Relaxed structures: Cd2HgZn3Se6

In Cd2HgZn3Se6, one Se atom in 18 (next to 1 Cd, 2 Hg and 1 Zn) was replaced by S, Cl or Bi. All runs used one cell of 36 atoms, in which the atoms and the lattice relaxed.

Cd2HgZn3Se6 (Cm), relaxed in r2SCAN:
{"group": "Cm", "cell": {"a": 15.458, "b": 4.15, "c": 10.004, "beta": 105.47}, "sites": [["Cd", "2a", 0.2225, 0.5, 0.941], ["Cd", "2a", 0.4468, 0, 0.8843], ["Hg", "2a", 0.1114, 0, 0.2335], ["Se", "2a", 0.0025, 0.5, 0.1578], ["Se", "2a", 0.0689, 0.5, 0.7436], ["Se", "2a", 0.1871, 0, 0.5034], ["Se", "2a", 0.2431, 0, 0.1094], ["Se", "2a", 0.3441, 0.5, 0.8013], ["Se", "2a", 0.4031, 0.5, 0.432], ["Zn", "2a", 0.0549, 0, 0.6034], ["Zn", "2a", 0.2797, 0.5, 0.5509], ["Zn", "2a", 0.3877, 0, 0.2878]]}

S substituting for Se (next to 1 Cd, 2 Hg and 1 Zn) in Cd2HgZn3Se6 (Cm), 1 in 18, relaxed in r2SCAN:
36
Lattice="-7.7053 -6.2134 0.0121 -7.7053 6.2134 0.0121 2.6379 0 -9.6231" pbc="T T T"
Cd -0.945 -2.087 -9.048
Cd -8.649 0 -9.035
Cd -0.945 2.087 -9.048
Cd -4.543 0 -8.609
Cd -4.551 -4.139 -8.496
Cd -4.551 4.139 -8.496
Se -3.198 -2.057 -7.707
Se -10.893 0 -7.689
Se -3.198 2.057 -7.707
Se -6.775 0 -7.168
Se -6.807 -4.143 -7.137
Se -6.807 4.143 -7.137
Zn -6.956 -2.063 -5.803
Zn 0.742 0 -5.799
Zn -6.956 2.063 -5.803
Zn -2.871 -2.063 -5.286
Zn -10.559 0 -5.279
Zn -2.871 2.063 -5.286
Se -9.258 -2.07 -4.822
Se -1.559 0 -4.83
Se -9.258 2.07 -4.822
Se -5.089 -2.06 -4.13
Se -12.778 0 -4.132
Se -5.089 2.06 -4.13
Zn -5.207 -4.143 -2.756
Zn -5.207 4.143 -2.756
Zn -5.299 0 -2.711
Hg -8.753 -2.023 -2.229
Hg -1.131 0 -2.226
Hg -8.753 2.023 -2.229
Se -7.33 -4.138 -1.505
S -7.33 0 -1.527
Se -7.33 4.138 -1.505
Se -11.134 -2.063 -1.044
Se -3.496 0 -1.035
Se -11.134 2.063 -1.044

S substituting for Se (next to 1 Cd, 2 Hg and 1 Zn) in Cd2HgZn3Se6 (Cm), 1 in 18, relaxed in PBEsol:
36
Lattice="-7.65 -6.1735 0.0125 -7.65 6.1735 0.0125 2.6197 0 -9.5473" pbc="T T T"
Cd -0.937 -2.074 -8.979
Cd -8.587 0 -8.965
Cd -0.937 2.074 -8.979
Cd -4.509 0 -8.542
Cd -4.515 -4.113 -8.428
Cd -4.515 4.113 -8.428
Se -3.174 -2.043 -7.649
Se -10.814 0 -7.63
Se -3.174 2.043 -7.649
Se -6.757 -4.116 -7.085
Se -6.724 0 -7.115
Se -6.757 4.116 -7.085
Zn -6.905 -2.05 -5.76
Zn 0.738 0 -5.758
Zn -6.905 2.05 -5.76
Zn -2.852 -2.05 -5.24
Zn -10.484 0 -5.231
Zn -2.852 2.05 -5.24
Se -9.192 -2.058 -4.783
Se -1.548 0 -4.795
Se -9.192 2.058 -4.783
Se -5.055 -2.046 -4.093
Se -12.688 0 -4.097
Se -5.055 2.046 -4.093
Zn -5.169 -4.117 -2.731
Zn -5.264 0 -2.684
Zn -5.169 4.117 -2.731
Hg -8.685 -2.009 -2.209
Hg -1.12 0 -2.212
Hg -8.685 2.009 -2.209
Se -7.283 -4.113 -1.491
S -7.286 0 -1.512
Se -7.283 4.113 -1.491
Se -11.049 -2.049 -1.034
Se -3.466 0 -1.025
Se -11.049 2.049 -1.034

S substituting for Se (next to 1 Cd, 2 Hg and 1 Zn) in Cd2HgZn3Se6 (Cm), 1 in 18, relaxed in HSE06:
36
Lattice="-7.7299 -6.2478 0.0083 -7.7299 6.2478 0.0083 2.6416 0 -9.6417" pbc="T T T"
Cd -0.95 -2.096 -9.075
Cd -8.681 0 -9.064
Cd -0.95 2.096 -9.075
Cd -4.555 0 -8.623
Cd -4.561 -4.163 -8.514
Cd -4.561 4.163 -8.514
Se -3.211 -2.069 -7.738
Se -10.932 0 -7.722
Se -3.211 2.069 -7.738
Se -6.83 -4.166 -7.17
Se -6.8 0 -7.199
Se -6.83 4.166 -7.17
Zn -6.979 -2.075 -5.825
Zn 0.744 0 -5.82
Zn -6.979 2.075 -5.825
Zn -2.878 -2.075 -5.302
Zn -10.59 0 -5.297
Zn -2.878 2.075 -5.302
Se -9.286 -2.081 -4.821
Se -1.563 0 -4.829
Se -9.286 2.081 -4.821
Se -5.109 -2.072 -4.138
Se -12.822 0 -4.145
Se -5.109 2.072 -4.138
Zn -5.231 -4.166 -2.756
Zn -5.231 4.166 -2.756
Zn -5.324 0 -2.71
Hg -8.782 -2.036 -2.229
Hg -1.129 0 -2.23
Hg -8.782 2.036 -2.229
Se -7.378 -4.161 -1.509
S -7.381 0 -1.528
Se -7.378 4.161 -1.509
Se -11.164 -2.074 -1.044
Se -3.496 0 -1.035
Se -11.164 2.074 -1.044

Cl substituting for Se (next to 1 Cd, 2 Hg and 1 Zn) in Cd2HgZn3Se6 (Cm), 1 in 18, relaxed in r2SCAN:
36
Lattice="-7.8071 -6.215 0.0284 -7.8071 6.215 0.0284 2.6931 0 -9.6853" pbc="T T T"
Cd -0.965 -2.08 -9.106
Cd -0.965 2.08 -9.106
Cd -8.802 0 -9.019
Cd -4.629 -4.143 -8.51
Cd -4.585 0 -8.504
Cd -4.629 4.143 -8.51
Se -3.218 -2.074 -7.75
Se -11.056 0 -7.695
Se -3.218 2.074 -7.75
Se -6.905 -4.144 -7.178
Se -6.876 0 -7.2
Se -6.905 4.144 -7.178
Zn -7.034 -2.07 -5.827
Zn 0.745 0 -5.843
Zn -7.034 2.07 -5.827
Zn -2.863 -2.06 -5.331
Zn -10.708 0 -5.286
Zn -2.863 2.06 -5.331
Se -9.357 -2.056 -4.867
Se -9.357 2.056 -4.867
Se -1.549 0 -4.829
Se -5.119 -2.068 -4.179
Se -12.944 0 -4.154
Se -5.119 2.068 -4.179
Zn -5.27 -4.147 -2.786
Zn -5.168 0 -2.796
Zn -5.27 4.147 -2.786
Hg -9.058 -2.289 -2.252
Hg -9.058 2.289 -2.252
Hg -1.047 0 -2.195
Se -7.357 -4.111 -1.475
Cl -7.219 0 -1.49
Se -7.357 4.111 -1.475
Se -11.356 -2.041 -1
Se -3.474 0 -1.041
Se -11.356 2.041 -1

Cl substituting for Se (next to 1 Cd, 2 Hg and 1 Zn) in Cd2HgZn3Se6 (Cm), 1 in 18, relaxed in PBEsol:
36
Lattice="-7.7272 -6.1853 0.0138 -7.7272 6.1853 0.0138 2.6476 0 -9.6108" pbc="T T T"
Cd -0.956 -2.074 -9.051
Cd -0.956 2.074 -9.051
Cd -8.701 0 -8.989
Cd -4.587 -4.128 -8.447
Cd -4.537 0 -8.445
Cd -4.587 4.128 -8.447
Se -3.192 -2.069 -7.702
Se -10.937 0 -7.666
Se -3.192 2.069 -7.702
Se -6.816 0 -7.161
Se -6.849 -4.126 -7.139
Se -6.849 4.126 -7.139
Zn -6.972 -2.061 -5.803
Zn 0.724 0 -5.802
Zn -6.972 2.061 -5.803
Zn -2.856 -2.049 -5.29
Zn -10.615 0 -5.263
Zn -2.856 2.049 -5.29
Se -9.28 -2.047 -4.848
Se -1.555 0 -4.796
Se -9.28 2.047 -4.848
Se -5.09 -2.058 -4.15
Se -12.829 0 -4.143
Se -5.09 2.058 -4.15
Zn -5.217 -4.127 -2.774
Zn -5.143 0 -2.778
Zn -5.217 4.127 -2.774
Hg -8.939 -2.278 -2.267
Hg -8.939 2.278 -2.267
Hg -1.056 0 -2.194
Se -7.297 -4.108 -1.465
Cl -7.205 0 -1.489
Se -7.297 4.108 -1.465
Se -11.222 -2.034 -1.022
Se -3.454 0 -1.036
Se -11.222 2.034 -1.022

Cl substituting for Se (next to 1 Cd, 2 Hg and 1 Zn) in Cd2HgZn3Se6 (Cm), 1 in 18, relaxed in HSE06:
36
Lattice="-7.8293 -6.2628 0.0207 -7.8293 6.2628 0.0207 2.6911 0 -9.7104" pbc="T T T"
Cd -0.965 -2.093 -9.134
Cd -8.813 0 -9.075
Cd -0.965 2.093 -9.134
Cd -4.635 -4.183 -8.537
Cd -4.586 0 -8.505
Cd -4.635 4.183 -8.537
Se -3.233 -2.096 -7.789
Se -3.233 2.096 -7.789
Se -11.077 0 -7.745
Se -6.923 -4.176 -7.214
Se -6.897 0 -7.236
Se -6.923 4.176 -7.214
Zn -7.054 -2.087 -5.855
Zn 0.747 0 -5.864
Zn -7.054 2.087 -5.855
Zn -2.88 -2.074 -5.354
Zn -2.88 2.074 -5.354
Zn -10.746 0 -5.317
Se -9.389 -2.073 -4.881
Se -9.389 2.073 -4.881
Se -1.561 0 -4.842
Se -5.143 -2.081 -4.186
Se -12.988 0 -4.169
Se -5.143 2.081 -4.186
Zn -5.297 -4.177 -2.786
Zn -5.202 0 -2.79
Zn -5.297 4.177 -2.786
Hg -9.094 -2.333 -2.284
Hg -9.094 2.333 -2.284
Hg -1.067 0 -2.213
Se -7.416 -4.154 -1.485
Cl -7.273 0 -1.483
Se -7.416 4.154 -1.485
Se -11.373 -2.066 -1.011
Se -3.484 0 -1.035
Se -11.373 2.066 -1.011

Bi substituting for Se (next to 1 Cd, 2 Hg and 1 Zn) in Cd2HgZn3Se6 (Cm), 1 in 18, relaxed in r2SCAN:
36
Lattice="-7.8192 -6.1609 0.0247 -7.8192 6.1609 0.0247 2.6925 0 -9.7628" pbc="T T T"
Cd -0.94 -1.989 -9.188
Cd -0.94 1.989 -9.188
Cd -8.839 0 -9.148
Cd -4.613 -4.067 -8.654
Cd -4.613 4.067 -8.654
Cd -4.669 0 -8.292
Se -3.16 -2.072 -7.767
Se -11.099 0 -7.799
Se -3.16 2.072 -7.767
Se -6.889 -4.101 -7.269
Se -6.889 4.101 -7.269
Se -7.013 0 -7.187
Zn 0.767 0 -5.912
Zn -7.086 -2.073 -5.848
Zn -7.086 2.073 -5.848
Zn -2.828 -2.065 -5.363
Zn -10.739 0 -5.382
Zn -2.828 2.065 -5.363
Se -9.389 -2.037 -4.87
Se -1.518 0 -4.863
Se -9.389 2.037 -4.87
Se -5.094 -2.092 -4.289
Se -5.094 2.092 -4.289
Se -12.979 0 -4.188
Zn -5.082 0 -2.974
Zn -5.339 -4.095 -2.802
Zn -5.339 4.095 -2.802
Hg -9.105 -1.812 -2.232
Hg -0.94 0 -2.237
Hg -9.105 1.812 -2.232
Se -7.468 -3.962 -1.543
Se -7.468 3.962 -1.543
Bi -7.181 0 -1.336
Se -3.381 0 -1.141
Se -11.44 -2.075 -1.02
Se -11.44 2.075 -1.02

Bi substituting for Se (next to 1 Cd, 2 Hg and 1 Zn) in Cd2HgZn3Se6 (Cm), 1 in 18, relaxed in PBEsol:
36
Lattice="-7.7587 -6.112 0.0324 -7.7587 6.112 0.0324 2.6815 0 -9.695" pbc="T T T"
Cd -0.928 -1.968 -9.13
Cd -8.773 0 -9.074
Cd -0.928 1.968 -9.13
Cd -4.572 -4.029 -8.589
Cd -4.572 4.029 -8.589
Cd -4.631 0 -8.214
Se -3.123 -2.054 -7.709
Se -11.014 0 -7.736
Se -3.123 2.054 -7.709
Se -6.833 -4.069 -7.219
Se -6.833 4.069 -7.219
Se -6.962 0 -7.134
Zn 0.764 0 -5.875
Zn -7.027 -2.058 -5.804
Zn -7.027 2.058 -5.804
Zn -2.795 -2.047 -5.315
Zn -10.66 0 -5.329
Zn -2.795 2.047 -5.315
Se -9.309 -2.015 -4.819
Se -1.495 0 -4.81
Se -9.309 2.015 -4.819
Se -5.05 -2.081 -4.261
Se -5.05 2.081 -4.261
Se -12.881 0 -4.143
Zn -5.029 0 -2.965
Zn -5.3 -4.06 -2.772
Zn -5.3 4.06 -2.772
Hg -9.033 -1.784 -2.204
Hg -0.908 0 -2.201
Hg -9.033 1.784 -2.204
Se -7.416 -3.905 -1.521
Se -7.416 3.905 -1.521
Bi -7.092 0 -1.304
Se -3.344 0 -1.14
Se -11.345 -2.056 -1
Se -11.345 2.056 -1

Bi substituting for Se (next to 1 Cd, 2 Hg and 1 Zn) in Cd2HgZn3Se6 (Cm), 1 in 18, relaxed in HSE06:
36
Lattice="-7.8495 -6.188 0.0134 -7.8495 6.188 0.0134 2.6887 0 -9.7906" pbc="T T T"
Cd -0.961 -2.008 -9.222
Cd -8.873 0 -9.193
Cd -0.961 2.008 -9.222
Cd -4.637 -4.085 -8.673
Cd -4.637 4.085 -8.673
Cd -4.683 0 -8.347
Se -11.146 0 -7.856
Se -3.187 -2.078 -7.806
Se -3.187 2.078 -7.806
Se -6.93 -4.12 -7.315
Se -6.93 4.12 -7.315
Se -7.036 0 -7.237
Zn -7.114 -2.079 -5.885
Zn 0.761 0 -5.933
Zn -7.114 2.079 -5.885
Zn -2.847 -2.072 -5.387
Zn -10.79 0 -5.422
Zn -2.847 2.072 -5.387
Se -9.432 -2.046 -4.898
Se -1.528 0 -4.859
Se -9.432 2.046 -4.898
Se -5.123 -2.097 -4.302
Se -5.123 2.097 -4.302
Se -13.04 0 -4.219
Zn -5.104 0 -2.965
Zn -5.363 -4.111 -2.81
Zn -5.363 4.111 -2.81
Hg -9.145 -1.862 -2.271
Hg -9.145 1.862 -2.271
Hg -0.96 0 -2.235
Se -7.513 -3.984 -1.544
Se -7.513 3.984 -1.544
Bi -7.252 0 -1.366
Se -3.391 0 -1.129
Se -11.471 -2.079 -1.038
Se -11.471 2.079 -1.038
